Relaxed structures: NiAl

Films of NiAl with (110) faces were cut to different thicknesses. Each has the bulk's composition, and bare surfaces. The in-plane lattice was held at the bulk's, and all atoms relaxed.

The (110) surface of NiAl (Pm-3m), 6.1 Å film, relaxed in PBE (GPAW):
6
Lattice="2.8939 0 0 0 4.0926 0 0 0 17.0914" pbc="T T F"
Al 0 2.046 6.409
Ni 1.447 0 6.61
Al 0 0 8.546
Ni 1.447 2.046 8.546
Ni 1.447 0 10.482
Al 0 2.046 10.683

The (110) surface of NiAl (Pm-3m), 8.2 Å film, relaxed in PBE (GPAW):
8
Lattice="2.8939 0 0 0 4.0926 0 0 0 19.1371" pbc="T T F"
Al 0 2.046 6.427
Ni 1.447 0 6.596
Al 0 0 8.532
Ni 1.447 2.046 8.578
Ni 1.447 0 10.559
Al 0 2.046 10.605
Ni 1.447 2.046 12.541
Al 0 0 12.711

The (110) surface of NiAl (Pm-3m), 12.3 Å film, relaxed in PBE (GPAW):
12
Lattice="2.8939 0 0 0 4.0926 0 0 0 23.2286" pbc="T T F"
Al 0 2.046 6.412
Ni 1.447 0 6.596
Al 0 0 8.537
Ni 1.447 2.046 8.559
Ni 1.447 0 10.577
Al 0 2.046 10.598
Al 0 0 12.631
Ni 1.447 2.046 12.651
Ni 1.447 0 14.669
Al 0 2.046 14.692
Ni 1.447 2.046 16.633
Al 0 0 16.817
